IrPtCo6Ni2 (Pm)

IrPtCo6Ni2 was modelled from IrCo3Ni (R3m; itself made from Co by substitution) by replacing 50% of the Ir by Pt in an ordered pattern.

How was it computed?
Structure relaxed by r2SCAN in our DFT code. Relaxed separately: the hybrid HSE06 (our DFT code) and PBEsol (our DFT code).

Computing times, on virtual CPUs of a shared AMD EPYC server
Method | k-points | One run
r2SCAN (our DFT code) | 12×7×3 | 5.2 min on 2 CPUs
PBEsol (our DFT code) | 12×7×3 | 3 min on 2 CPUs
r2SCAN+rVV10 (our DFT code) | 12×7×3 | 3.3 min on 2 CPUs
HSE06 (our DFT code) | 11×7×3 | 4.6 min on 16 CPUs
HSEsol (our DFT code) | 11×7×3 | 4.2 min on 16 CPUs
One run is the wall time to compute the 10-atom cell from scratch, at fixed geometry with those k-points, plus any analysis of its bands, orbitals and charges, which differs between methods.

r2SCAN tends to overstate a metal's moments. HSE06 tends to make a metal's bands too wide and its moments too large, so a GGA is often nearer to measurement. Bulk IrPtCo6Ni2 was computed with parallel spins. At its relaxed geometry under PBEsol, the lower of two antiparallel starts ends within 15 meV per magnetic atom, so the true order is left open.

Where are the atoms?
The crystal is monoclinic (Pm). Its primitive cell in POSCAR format:
IrPtCo6Ni2
1.0
-1.2872 2.2294 0
-3.8825 -2.2415 -0.0035
1.3011 0.7512 10.2585
Co Ni Pt Ir
6 2 1 1
Direct
0.5 0.1007 0.7874
0 0.5932 0.7897
0 0.1989 0.596
0.5 0.6975 0.5965
0 0.7994 0.4031
0.5 0.3013 0.4034
0.5 0.9018 0.2132
0 0.4072 0.2111
0 0.0005 0.001
0.5 0.4995 0.9986

What does the calculation predict?
Method | Formation energy (eV/atom) | Spin moment per atom (μB) | Volume per atom (Å³) | Bulk modulus (GPa)
r2SCAN | 0.038 | 1.36 | 11.84 | 229
HSE06 | −0.174 | 1.44 | 12.70 | n/a
PBEsol | 0.073 | 1.22 | 11.56 | 251

It has no band gap in r2SCAN, and the states at the Fermi level are mainly Co d and Ni d. It has none in HSE06 or HSEsol either. Local-orbital PBEsol in the program CP2K has no result, as it didn't converge within the allowed steps.

What is known of its stability?
At 0 K, PBEsol finds no imaginary vibration at the zone centre. In r2SCAN it is unstable against its elements.